Computed properties of Zr2Pd5Zn5 (Cm)

The starting structure is that of ZrCu5 (F-43m), with Cu replaced by equal parts of Pd and Zn in one ordered arrangement.

How was it computed?
We optimised the atoms and lattice with plane-wave PBE in VASP, keeping the symmetry. For comparison we relaxed it with the machine-learned potential PET-OMat-S and r2SCAN (VASP).

Computing times, on virtual CPUs of a shared server
Method | k-points | One run
PBE (VASP) | 7×7×4 | 4.4 min on 4 CPUs
r2SCAN (VASP) | 7×7×4 | 4 min on 16 CPUs
PET-OMat-S | n/a | under 1 s on 1 CPU
One run is the wall time to compute the 12-atom cell from scratch, at fixed geometry with those k-points, plus any analysis of its bands, orbitals and charges, which differs between methods.

A machine-learned potential finds that this structure, once disturbed, distorts and gains at least 12 meV per atom. The density of states is a broadened average over interpolated bands, and can be 20% or more from the value at the Fermi level itself. The k-mesh alone can make changes of about 3% in the density of states, so its trend here is hardly resolved.

Where are the atoms?
The crystal is monoclinic (Cm). Its primitive cell in POSCAR format:
Zr2Pd5Zn5
1.0
-2.6483 -4.5316 0.0062
-5.2487 -0.0018 0.0062
2.2661 1.3009 -8.3152
Zn Zr Pd
5 2 5
Direct
0.639 0.639 0.8857
0.5471 0.036 0.6763
0.036 0.5471 0.6763
0.128 0.128 0.3758
0.8184 0.8184 0.4388
0.0142 0.0142 0.0152
0.4855 0.4855 0.4825
0.3473 0.3473 0.9273
0.0516 0.0516 0.6929
0.0585 0.5578 0.1842
0.5578 0.0585 0.1842
0.5664 0.5664 0.2107

What is known of its stability?
At 0 K, PET-OMat-S finds it unstable, with imaginary vibration at the zone centre (down to 58i cm⁻¹).

What does the calculation predict?
Formation energy (eV/atom): PBE gives −0.408, PET-OMat-S gives −0.431
Volume per atom (Å³): PBE gives 16.47, PET-OMat-S gives 16.41, r2SCAN gives 16.05
Density of states within 0.4 eV of E_F (states/eV per atom): PBE gives 0.52, r2SCAN gives 0.47

It has no band gap in PBE, and the states at the Fermi level are mainly Pd d and Zr d.